Magnetic moments of Ti3Co2SiP2 (Cmcm)

The starting structure is that of Hf3Ni2Si3 (Cmcm), with Ni replaced by Co, the Si on one of its sites replaced by P, and Hf replaced by Ti.

VASP relaxed the atoms and the lattice in PBE, with PBE PAW potentials (Si, P, Ti_pv, Co), a 520 eV cutoff, Gaussian smearing of 0.1 eV and 8×8×2 k-points along the computed cell's own vectors. The spins are collinear and spin–orbit coupling is left out, so no moment has an orbital part. An atom's moment is the part within a sphere round it, so the atoms' moments needn't add up to the cell's.

Computing times, on virtual CPUs of a shared Intel Xeon server
Method | k-points | Work | Runs | Total CPU time
PBE (VASP) | 8×8×2 | 1 cell of 16 atoms, relaxed | 5 | 2.7 h
A total includes any relaxation, mostly from another method's geometry, and further runs for band edges, spin states, other properties or references, whose cells and meshes can differ.

The PBE formation energy is against the pure elements, each relaxed by the same method, and has no fitted corrections. In a test on known compounds, such values lay typically 0.05 eV per atom from measured enthalpies, and over 0.18 in one case of ten. It doesn't show whether the crystal is stable against other compounds.

The crystal is orthorhombic, Cmcm (No. 63), with a = 3.628 Å, b = 9.592 Å, c = 12.007 Å. These and the sites are of the conventional cell, and the computed one has 16 atoms.

Element | Site | Position | Spin moment in PBE (μB)
Si | 4c | 0, 0.1628, 3/4 | 0.00
P | 8f | 0, 0.1064, 0.0455 | 0.00
Ti | 4c | 0, 0.1347, 1/4 | 0.00
Ti | 8f | 0, 0.4339, 0.1176 | 0.00
Co | 8f | 0, 0.7234, 0.0786 | 0.00

Property | Method and value
Net spin moment of the 16-atom cell | PBE gives 0.00 μB
Formation energy | PBE gives −0.966 eV/atom
Volume | PBE gives 13.06 Å³ per atom

In PBE the state given has no atom with a moment of 0.1 μB or more, and no gap or one of under 0.1 eV. Its spins started with sizes of 2.5 μB on Co. The crystal was first relaxed from a start with parallel spins, and two other patterns of signs were then tried at that geometry. Both ended with much the same moments as the first. An order that wasn't tried may lie lower. The relaxation kept the symmetry of the atoms and their starting spins. Any distortions of under 0.02 Å were then averaged out.